Relaxed structures: SrAg5

In SrAg5, every Sr atom was replaced by Ca, Y or La. Each began in the structure of SrAg5, and the atoms and the lattice relaxed within its symmetry.

YAg5 (P6/mmm), unstable to distortion according to a learned potential, relaxed in PBEsol (VASP):
{"group": "P6/mmm", "cell": {"a": 5.427, "c": 4.608}, "sites": [["Ag", "2c", "1/3", "2/3", 0], ["Ag", "3g", 0, 0.5, 0.5], ["Y", "1a", 0, 0, 0]]}

CaAg5 (P6/mmm), held on the lattice of SrAg5, relaxed in PBEsol (VASP):
{"group": "P6/mmm", "cell": {"a": 5.623, "c": 4.568}, "sites": [["Ag", "2c", "1/3", "2/3", 0], ["Ag", "3g", 0, 0.5, 0.5], ["Ca", "1a", 0, 0, 0]]}
